Relaxed structures: In2GaAlAs4

In In2GaAlAs4, a fraction x of the As atoms was replaced by Sb. Every composition used one cell of 16 atoms with 8 of these sites, and the atoms and the lattice relaxed.

In2GaAlAs4 (Cm), relaxed in LDA (VASP):
{"group": "Cm", "cell": {"a": 7.142, "b": 4.127, "c": 13.707, "beta": 100.04}, "sites": [["Al", "2a", 0.2522, 0, 0.7564], ["As", "2a", 0.0579, 0, 0.1729], ["As", "2a", 0.0673, 0.5, 0.7018], ["As", "2a", 0.312, 0.5, 0.4363], ["As", "2a", 0.3125, 0, 0.9378], ["Ga", "2a", 0.4976, 0.5, 0.9932], ["In", "2a", 0.0024, 0.5, 0.5079], ["In", "2a", 0.2482, 0.5, 0.2438]]}

In2GaAlSb4 (Cm), relaxed in LDA (VASP):
{"group": "Cm", "cell": {"a": 7.687, "b": 4.443, "c": 14.737, "beta": 100.06}, "sites": [["Al", "2a", 0.2519, 0, 0.7556], ["Ga", "2a", 0.498, 0.5, 0.9942], ["In", "2a", 0.0019, 0.5, 0.5064], ["In", "2a", 0.2484, 0.5, 0.2446], ["Sb", "2a", 0.0585, 0, 0.175], ["Sb", "2a", 0.0665, 0.5, 0.6991], ["Sb", "2a", 0.312, 0.5, 0.4364], ["Sb", "2a", 0.3129, 0, 0.9388]]}
